Crystal record: InAlN2O8 (C2)

This crystal was modelled from GaAlN2O8 (C2; itself made from GaPO4 by substitution) by replacing Ga by In.

We optimised the atoms and lattice with plane-wave PBE in Quantum ESPRESSO, keeping the symmetry. We then ran G0W0@PBE (VASP) on the result. For comparison we relaxed it with the machine-learned potential SevenNet-l3i5.

Computing times, on virtual CPUs of a shared server
Method | k-points | One run
PBE (Quantum ESPRESSO) | 5×5×4 | 2.3 min on 4 CPUs
SCAN (VASP) | 5×5×4 | not given
B3LYP (VASP) | 3×3×2 | not given
G0W0@PBE (VASP) | 3×3×2 | not given
SevenNet-l3i5 | n/a | 1 s on 1 CPU
One run is the wall time to compute the 12-atom cell from scratch, at fixed geometry with those k-points, plus any analysis of its bands, orbitals and charges, which differs between methods.

The G0W0@PBE k-mesh misses a band edge, which was reached by a step of 0.10 eV along the PBE bands.

The crystal is monoclinic (C2). Its primitive cell in fractional coordinates:
a, b, c = 4.496, 4.496, 6.954 Å; α, β, γ = 90.49°, 90.49°, 94.63°
N 0.325 0.3349 0.2687
N 0.6651 0.675 0.7313
O 0.8154 0.8163 0.5825
O 0.2126 0.2407 0.0855
O 0.7593 0.7874 0.9145
O 0.3672 0.7068 0.7179
O 0.1837 0.1846 0.4175
O 0.2932 0.6328 0.2821
O 0.7244 0.3761 0.7222
O 0.6239 0.2756 0.2778
Al 0.8035 0.1965 0.5
In 0.2268 0.7732 0

Al has 4 O at 1.79 to 1.81 Å; In has 4 O at 2.09 to 2.19 Å; N has 4 O at 1.36 to 1.42 Å.

At 0 K, SevenNet-l3i5 finds it unstable, with imaginary vibration in a supercell of 48 atoms (down to 53i cm⁻¹).

Property | Method and value
Band gap (eV) | PBE gives 3.18, G0W0@PBE gives 5.50
Formation energy (eV/atom) | PBE gives −0.717
Volume per atom (Å³) | PBE gives 11.68, SevenNet-l3i5 gives 12.11
Bulk modulus (GPa) | SevenNet-l3i5 gives 39
Harmonic-mean electron mass (m_e) | PBE gives 0.651
Harmonic-mean hole mass (m_e) | PBE gives 3.62

In PBE the gap is indirect; the valence edge is mainly O p; the conduction edge is mainly In s and O p.